BiSb2Te3 (P-3m1)

The starting structure is a calculated one from the Open Quantum Materials Database.

The geometry is from rev-vdW-DF2 (VASP, 450 eV cutoff) under symmetry constraints. Values from SCAN+rVV10 (VASP) follow a separate relaxation.

Computing times, on virtual CPUs of a shared Intel Xeon server
Method | k-points | One run
rev-vdW-DF2 (VASP) | 8×8×1 | not given
SCAN+rVV10 (VASP) | 8×8×1 | not given
r2SCAN+D3(BJ) (GPAW) | 8×8×1 | 20 min on 8 CPUs
HSE06+D3(BJ) (VASP) | 10×10×1 | not given
One run is the wall time to compute the 12-atom cell from scratch, at fixed geometry with those k-points, plus any analysis of its bands, orbitals and charges, which differs between methods. HSE06+D3(BJ) (VASP) takes its exact exchange from every second k-point along each axis.

SCAN+rVV10 is the meta-GGA SCAN with nonlocal correlation for dispersion forces.

Property | Method and value
Formation energy (eV/atom) | rev-vdW-DF2 gives −0.145, SCAN+rVV10 gives −0.102
Volume per atom (Å³) | rev-vdW-DF2 gives 33.19, SCAN+rVV10 gives 32.26

It has no band gap in rev-vdW-DF2.

{"space_group": "P-3m1 (No. 164)", "abc_angstrom": [4.378, 4.378, 23.996], "angles": [90, 90, 120], "sites": [["Sb", "2d", 0.3333, 0.6667, 0.2968], ["Sb", "2d", 0.6667, 0.3333, 0.4678], ["Te", "2c", 0, 0, 0.3673], ["Te", "2d", 0.3333, 0.6667, 0.0561], ["Te", "2d", 0.6667, 0.3333, 0.2157], ["Bi", "2c", 0, 0, 0.1295]]}

Bi has 6 Te at 3.08 to 3.27 Å.